Crystal record: KNaCrF6 (P63mc)

The starting structure is that of K2MnF6 (P63mc), with Mn replaced by Cr, and the K on one of its sites replaced by Na.

Method
VASP relaxed the atoms and the lattice in PBE+U, with PBE PAW potentials (F, Na_pv, K_sv, Cr_pv), a 520 eV cutoff, Gaussian smearing of 0.05 eV, U = 3.7 eV on Cr d and 5×5×3 k-points along the computed cell's own vectors. r2SCAN was run once at that geometry, with no U, from the same starting spins. Its potential for Cr has the 3p shell in the core. The spins are collinear and spin–orbit coupling is left out, so no moment has an orbital part. An atom's moment is the part within a sphere round it, so the atoms' moments needn't add up to the cell's. In a test, such moments on V to Ni lay typically 0.2 to 0.4 μB from measured ordered moments. In a test, a search of spin orders like the one below ended with antiparallel spins for three in four known antiferromagnets, and with parallel ones for seven in eight ferromagnets.

Computing times, on virtual CPUs of a shared Intel Xeon server
Method | k-points | Work | Runs | Total CPU time
PBE+U (VASP) | 5×5×3 | 1 cell of 18 atoms, relaxed | 3 | 38 min
r2SCAN (VASP) | 5×5×3 | 1 cell of 18 atoms, fixed geometry | 1 | 47 min
A total includes any relaxation, mostly from another method's geometry, and further runs for band edges, spin states, other properties or references, whose cells and meshes can differ.

A machine-learned potential finds that the relaxed structure, once disturbed, distorts and gains about 23 meV per atom or more. The PBE+U formation energy is against the pure elements, each relaxed by the same method but with no U on Cr. It includes the fitted corrections of Wang et al. (2021) that the Materials Project uses: −0.462 eV for each F and −1.999 eV for each Cr. In a test on known compounds, such values lay typically 0.05 eV per atom from measured enthalpies, and over 0.18 in one case of ten. It doesn't show whether the crystal is stable against other compounds.

Results
Net spin moment of the 18-atom cell: PBE+U gives 4.00 μB, r2SCAN gives 4.01 μB
Formation energy: PBE+U gives −2.900 eV/atom
Volume: PBE+U gives 14.82 Å³ per atom

In PBE+U the state given has parallel spins, and a gap at the computed k-points. Its spins started with sizes of 4 μB on Cr. The crystal was first relaxed from a start with parallel spins, and one other pattern of signs was then tried at that geometry. The first state is the one given. The other had antiparallel spins that cancel, and lay within 1 meV per atom of Cr of it, above or below. So small a difference leaves the true order open. The relaxation kept the symmetry of the atoms and their starting spins. Any distortions of under 0.02 Å were then averaged out.

Structure
The crystal is hexagonal, P63mc (No. 186), with a = 5.755 Å, c = 9.303 Å. These and the sites are of the conventional cell, and the computed one has 18 atoms.

Element | Site | Position | Spin moment in PBE+U (μB) | Spin moment in r2SCAN (μB)
F | 6c | 0.0341, 0.5170, 0.1461 | −0.01 | 0.00
F | 6c | 0.1778, 0.3556, 0.3763 | 0.00 | 0.00
Na | 2a | 0, 0, 0.0476 | 0.00 | 0.00
K | 2b | 2/3, 1/3, 0.3713 | 0.00 | 0.00
Cr | 2b | 1/3, 2/3, 0.2638 | 2.00 | 1.95